Relaxed structures: Al6P3As2Sb

Films of Al6P3As2Sb with (100) faces were cut to different thicknesses. Each has the bulk's composition, and bare surfaces. Indices refer to the conventional cell of the ordered crystal (C2). On the tetragonal axes of the simpler crystal in which As and Sb aren't told apart, (100) is of the type {112}. The in-plane lattice was held at the bulk's, and all atoms relaxed.

Al6P3As2Sb (C2), relaxed in PBEsol (GPAW):
{"group": "C2", "cell": {"a": 12.642, "b": 5.651, "c": 8.0, "beta": 108.45}, "sites": [["Al", "4c", 0.0022, 0.6783, 0.7354], ["Al", "4c", 0.1648, 0.1706, 0.5852], ["Al", "4c", 0.1776, 0.1509, 0.0849], ["As", "4c", 0.1681, 0.9175, 0.3381], ["P", "2b", 0, 0.4164, 0.5], ["P", "4c", 0.1669, 0.9169, 0.8286], ["Sb", "2a", 0, 0.4152, 0]]}

The (100) surface of Al6P3As2Sb (C2), 6.0 Å film, relaxed in PBEsol (GPAW):
12
Lattice="5.6515 0 0 0 8.0003 0 0 0 17.2676" pbc="T T F"
As 2.319 3.917 6.347
P 2.357 0.093 6.511
Al 3.633 1.983 7.034
Al 3.373 6.034 6.977
Al 1.281 0.164 8.644
P 5.392 2 8.634
Al 1.281 3.835 8.624
Sb 5.414 6 8.634
Al 3.633 2.016 10.234
Al 3.373 5.965 10.29
P 2.357 3.906 10.757
As 2.319 0.082 10.921

The (100) surface of Al6P3As2Sb (C2), 12.0 Å film, relaxed in PBEsol (GPAW):
24
Lattice="5.6515 0 0 0 8.0003 0 0 0 23.2618" pbc="T T F"
As 2.252 3.896 6.353
P 2.31 0.115 6.49
Al 3.23 6.029 7.037
Al 3.548 1.993 7.137
Al 1.096 0.154 8.515
Al 1.16 3.856 8.567
Sb 5.298 5.985 8.599
P 5.293 2.024 8.723
As 2.441 0.022 10.59
P 2.444 3.974 10.612
Al 3.867 2.029 10.677
Al 3.794 5.966 10.768
Al 0.969 4.033 12.493
P 5.27 6.025 12.65
Al 1.041 7.97 12.585
As 5.267 1.977 12.672
P 2.467 7.975 14.539
Al 3.922 1.845 14.747
Sb 2.472 4.014 14.663
Al 3.986 6.143 14.695
Al 0.722 0.006 16.125
Al 0.404 3.97 16.225
P 5.136 1.883 16.772
As 5.077 6.103 16.909

The (100) surface of Al6P3As2Sb (C2), 18.0 Å film, relaxed in PBEsol (GPAW):
36
Lattice="5.6515 0 0 0 8.0003 0 0 0 29.256" pbc="T T F"
As 2.218 3.894 6.349
P 2.273 0.119 6.505
Al 3.194 6.029 7.029
Al 3.519 1.996 7.135
Al 1.063 0.155 8.533
Al 1.134 3.855 8.568
Sb 5.27 5.984 8.576
P 5.26 2.027 8.724
As 2.401 0.02 10.616
P 2.413 3.978 10.614
Al 3.826 2.024 10.669
Al 3.765 5.973 10.741
Al 0.917 4.037 12.484
As 5.258 1.966 12.639
P 5.246 6.041 12.616
Al 1.037 7.972 12.644
Sb 2.403 3.999 14.628
Al 3.894 6.123 14.586
P 2.419 7.999 14.628
Al 3.894 1.875 14.67
Al 1.037 0.027 16.612
P 5.246 1.958 16.64
As 5.258 6.033 16.617
Al 0.917 3.962 16.772
Al 3.765 2.026 18.515
P 2.413 4.021 18.642
Al 3.826 5.975 18.587
As 2.401 7.979 18.641
P 5.26 5.971 20.532
Sb 5.27 2.014 20.68
Al 1.134 4.143 20.688
Al 1.063 7.843 20.723
Al 3.519 6.003 22.121
Al 3.194 1.97 22.227
P 2.273 7.879 22.751
As 2.218 4.105 22.907
